Relaxed structures: MnFe4B2P

In MnFe4B2P, one P atom in 4 was replaced by Cl, Se or Te. All runs used one cell of 32 atoms, in which the atoms and the lattice relaxed.

MnFe4B2P (Fmmm), spin-polarized, relaxed in PBEsol:
{"group": "Fmmm", "cell": {"a": 7.65, "b": 7.653, "c": 10.101}, "sites": [["B", "8g", 0.1196, 0, 0.5], ["B", "8h", 0, 0.1196, 0], ["Fe", "16m", 0, 0.1697, 0.3612], ["Fe", "16n", 0.1699, 0, 0.1388], ["Mn", "8e", 0.25, 0.25, 0], ["P", "8f", 0.25, 0.25, 0.25]]}

MnFe4B2P (Fmmm), spin-polarized, relaxed in r2SCAN (doubtful):
{"group": "Fmmm", "cell": {"a": 7.792, "b": 7.795, "c": 10.243}, "sites": [["B", "8g", 0.1173, 0, 0.5], ["B", "8h", 0, 0.1173, 0], ["Fe", "16m", 0, 0.1689, 0.3596], ["Fe", "16n", 0.1689, 0, 0.1405], ["Mn", "8e", 0.25, 0.25, 0], ["P", "8f", 0.25, 0.25, 0.25]]}

Cl substituting for P in MnFe4B2P (Fmmm), 1 in 4, spin-polarized, relaxed in PBEsol:
{"group": "C222", "cell": {"a": 7.654, "b": 10.189, "c": 7.663}, "sites": [["B", "4k", 0.25, 0.25, 0.1316], ["B", "4k", 0.25, 0.25, 0.371], ["B", "8l", 0.1303, 0.2511, 0.7503], ["Cl", "2a", 0, 0, 0], ["Fe", "8l", 0.0794, 0.1144, 0.2543], ["Fe", "8l", 0.0815, 0.39, 0.2516], ["Fe", "8l", 0.249, 0.3871, 0.9205], ["Fe", "8l", 0.2494, 0.1112, 0.581], ["Mn", "4g", 0, 0.2569, 0], ["Mn", "4h", 0, 0.251, 0.5], ["P", "2b", 0, 0.5, 0], ["P", "2c", 0, 0.5, 0.5], ["P", "2d", 0, 0, 0.5]]}

Cl substituting for P in MnFe4B2P (Fmmm), 1 in 4, spin-polarized, relaxed in r2SCAN (doubtful):
{"group": "C222", "cell": {"a": 7.86, "b": 10.304, "c": 7.858}, "sites": [["B", "4k", 0.25, 0.25, 0.1332], ["B", "4k", 0.25, 0.25, 0.3683], ["B", "8l", 0.1328, 0.2494, 0.7487], ["Cl", "2a", 0, 0, 0], ["Fe", "8l", 0.0834, 0.3917, 0.2508], ["Fe", "8l", 0.0846, 0.1111, 0.258], ["Fe", "8l", 0.2424, 0.3897, 0.9143], ["Fe", "8l", 0.2499, 0.3909, 0.5818], ["Mn", "4g", 0, 0.2531, 0], ["Mn", "4h", 0, 0.2516, 0.5], ["P", "2b", 0, 0.5, 0], ["P", "2c", 0, 0.5, 0.5], ["P", "2d", 0, 0, 0.5]]}

Se substituting for P in MnFe4B2P (Fmmm), 1 in 4, spin-polarized, relaxed in PBEsol:
{"group": "C222", "cell": {"a": 7.679, "b": 10.189, "c": 7.678}, "sites": [["B", "4k", 0.25, 0.25, 0.1317], ["B", "4k", 0.25, 0.25, 0.3708], ["B", "8l", 0.1305, 0.25, 0.7491], ["Fe", "8l", 0.0803, 0.3892, 0.2504], ["Fe", "8l", 0.0806, 0.1143, 0.2571], ["Fe", "8l", 0.2436, 0.3862, 0.9193], ["Fe", "8l", 0.2497, 0.1113, 0.5796], ["Mn", "4g", 0, 0.2511, 0], ["Mn", "4h", 0, 0.2521, 0.5], ["P", "2b", 0, 0.5, 0], ["P", "2c", 0, 0.5, 0.5], ["P", "2d", 0, 0, 0.5], ["Se", "2a", 0, 0, 0]]}

Se substituting for P in MnFe4B2P (Fmmm), 1 in 4, spin-polarized, relaxed in r2SCAN (doubtful):
{"group": "C222", "cell": {"a": 7.841, "b": 10.327, "c": 7.848}, "sites": [["B", "4k", 0.25, 0.25, 0.1337], ["B", "4k", 0.25, 0.25, 0.3679], ["B", "8l", 0.1329, 0.2496, 0.7486], ["Fe", "8l", 0.0819, 0.3911, 0.2507], ["Fe", "8l", 0.0828, 0.1123, 0.2575], ["Fe", "8l", 0.2433, 0.3884, 0.9159], ["Fe", "8l", 0.2498, 0.1093, 0.5813], ["Mn", "4g", 0, 0.251, 0], ["Mn", "4h", 0, 0.2521, 0.5], ["P", "2b", 0, 0.5, 0], ["P", "2c", 0, 0.5, 0.5], ["P", "2d", 0, 0, 0.5], ["Se", "2a", 0, 0, 0]]}

Te substituting for P in MnFe4B2P (Fmmm), 1 in 4, spin-polarized, relaxed in PBEsol:
{"group": "C222", "cell": {"a": 7.725, "b": 10.265, "c": 7.736}, "sites": [["B", "4k", 0.25, 0.25, 0.1329], ["B", "4k", 0.25, 0.25, 0.3719], ["B", "8l", 0.1306, 0.249, 0.7471], ["Fe", "8l", 0.0798, 0.3891, 0.2501], ["Fe", "8l", 0.0807, 0.1183, 0.2664], ["Fe", "8l", 0.234, 0.3826, 0.9168], ["Fe", "8l", 0.2494, 0.1118, 0.5785], ["Mn", "4g", 0, 0.2503, 0], ["Mn", "4h", 0, 0.2559, 0.5], ["P", "2b", 0, 0.5, 0], ["P", "2c", 0, 0.5, 0.5], ["P", "2d", 0, 0, 0.5], ["Te", "2a", 0, 0, 0]]}

Te substituting for P in MnFe4B2P (Fmmm), 1 in 4, spin-polarized, relaxed in r2SCAN (doubtful):
{"group": "C222", "cell": {"a": 7.869, "b": 10.458, "c": 7.869}, "sites": [["B", "4k", 0.25, 0.25, 0.1354], ["B", "4k", 0.25, 0.25, 0.3692], ["B", "8l", 0.1331, 0.2489, 0.7472], ["Fe", "8l", 0.0813, 0.3909, 0.251], ["Fe", "8l", 0.0813, 0.1167, 0.2647], ["Fe", "8l", 0.2369, 0.3844, 0.9164], ["Fe", "8l", 0.2488, 0.1099, 0.5804], ["Mn", "4g", 0, 0.2509, 0], ["Mn", "4h", 0, 0.2558, 0.5], ["P", "2b", 0, 0.5, 0], ["P", "2c", 0, 0.5, 0.5], ["P", "2d", 0, 0, 0.5], ["Te", "2a", 0, 0, 0]]}
